Orthorhombic Tm2ZrV3Ge6 from first principles

The starting structure is that of ZrMnSi2 (Immm), with the Zr on one of its sites replaced by Tm, Mn replaced by V, and Si replaced by Ge.

VASP relaxed the atoms and the lattice in PBE, with PBE PAW potentials (V_pv, Ge_d, Zr_sv, Tm_3), a 520 eV cutoff, Gaussian smearing of 0.1 eV and 5×5×5 k-points along the computed cell's own vectors. The spins are collinear and spin–orbit coupling is left out, so no moment has an orbital part. An atom's moment is the part within a sphere round it, so the atoms' moments needn't add up to the cell's. In a test, such moments on V to Ni lay typically 0.2 to 0.4 μB from measured ordered moments. In a test, a search of spin orders like the one below ended with antiparallel spins for three in four known antiferromagnets, and with parallel ones for seven in eight ferromagnets.

Computing times, on virtual CPUs of a shared server
Method | k-points | Work | Runs | Total CPU time
PBE (VASP) | 5×5×5 | 1 cell of 24 atoms, relaxed | 4 | 14 h
A total includes any relaxation, mostly from another method's geometry, and further runs for band edges, spin states, other properties or references, whose cells and meshes can differ.

The 4f electrons of Tm are frozen in the core, as in Tm³⁺, so no computed moment includes theirs. By Hund's rules the free ion has 7 μB, from spin and orbit together, and a crystal's field can lower that. The PBE formation energy is against the pure elements, each relaxed by the same method, and has no fitted corrections. In a test on known compounds, such values lay typically 0.05 eV per atom from measured enthalpies, and over 0.18 in one case of ten. It doesn't show whether the crystal is stable against other compounds.

The crystal is orthorhombic, Immm (No. 71), with a = 5.465 Å, b = 8.380 Å, c = 18.527 Å. These and the sites are of the conventional cell, and the computed one has 24 atoms.

Element | Site | Position | Spin moment in PBE, without the 4f electrons of Tm (μB)
V | 8k | 1/4, 1/4, 1/4 | 0.22
V | 4h | 1/2, 0.2467, 0 | 0.98
Ge | 4e | 0.2347, 0, 0 | −0.02
Ge | 4f | 0.2431, 1/2, 0 | −0.01
Ge | 4i | 0, 0, 0.2044 | −0.02
Ge | 4j | 0, 1/2, 0.2025 | −0.01
Ge | 8l | 0, 0.3330, 0.3630 | −0.03
Zr | 4i | 0, 0, 0.3583 | −0.03
Tm | 8l | 0, 0.2539, 0.0934 | 0.00

Property | Method and value
Net spin moment of the 24-atom cell, without the 4f electrons of Tm | PBE gives 2.84 μB
Formation energy | PBE gives −0.566 eV/atom
Volume | PBE gives 17.67 Å³ per atom

In PBE the state given has parallel spins, and no gap or one of under 0.1 eV. Its spins started with sizes of 2.5 μB on V. The crystal was first relaxed from a start with parallel spins, and one other pattern of signs was then tried at that geometry. The first state is the one given. The other had antiparallel spins that cancel, and lay 24 meV per atom of V above it. An order that wasn't tried may lie lower. The relaxation kept the symmetry of the atoms and their starting spins. Any distortions of under 0.02 Å were then averaged out.